GaGeSb2 (R-3m)

This crystal was derived from InSnSb2 (R-3m) by replacing Sn by Ge, then replacing In by Ga.

We optimised the atoms and lattice with plane-wave r2SCAN in our DFT code, keeping the symmetry. For comparison we relaxed it with the hybrid HSE06 (our DFT code), PBEsol (our DFT code) and the machine-learned potential PET-OMat-S.

Computing times, on virtual CPUs of a shared AMD EPYC server
Method | k-points | One run
r2SCAN (our DFT code) | 10×10×10 | 42 s on 1 CPU
PBEsol (our DFT code) | 10×10×10 | 36 s on 1 CPU
LAK (VASP) | 10×10×10 | not given
HSE06 (our DFT code) | 8×8×8 | 48 s on 6 CPUs
PET-OMat-S | n/a | under 1 s on 1 CPU
One run is the wall time to compute the 4-atom cell from scratch, at fixed geometry with those k-points, plus any analysis of its bands, orbitals and charges, which differs between methods.

The Fermi velocity is from interpolated bands, which at times puts it 10 to 20% too low. HSE06 tends to make a metal's bands too wide and its moments too large, so a GGA is often nearer to measurement. The density of states is a broadened average over interpolated bands, and can be 20% or more from the value at the Fermi level itself.

{"space_group": "R-3m (No. 166, hexagonal axes)", "abc_angstrom": [4.064, 4.064, 20.026], "angles": [90, 90, 120], "sites": [["Ga", "3a", 0, 0, 0], ["Ge", "3b", 0, 0, 0.5], ["Sb", "6c", 0, 0, 0.2502]]}

At 0 K, r2SCAN finds no imaginary vibration at the zone centre. In r2SCAN it is unstable against its elements.

Property | Method and value
Formation energy (eV/atom) | r2SCAN gives 0.132, HSE06 gives 0.134, PBEsol gives 0.062, PET-OMat-S gives 0.101
Volume per atom (Å³) | r2SCAN gives 23.87, HSE06 gives 23.71, PBEsol gives 23.36, PET-OMat-S gives 24.63
Bulk modulus (GPa) | HSE06 gives 66, PBEsol gives 67, PET-OMat-S gives 65
Density of states at E_F (states/eV per atom) | r2SCAN gives 0.48, HSE06 gives 0.44, PBEsol gives 0.50
Shear modulus (GPa) | HSE06 gives 30, PBEsol gives 26, PET-OMat-S gives 17
Debye temperature from elasticity (K) | HSE06 gives 246, PBEsol gives 227, PET-OMat-S gives 189
Highest phonon at Γ (cm⁻¹) | r2SCAN gives 145, HSE06 gives 140, PBEsol gives 145, PET-OMat-S gives 126
Mean Fermi velocity (10⁵ m/s) | r2SCAN gives 11.3, HSE06 gives 11.8, PBEsol gives 11.2

It has no band gap in r2SCAN. It has none in HSE06 either.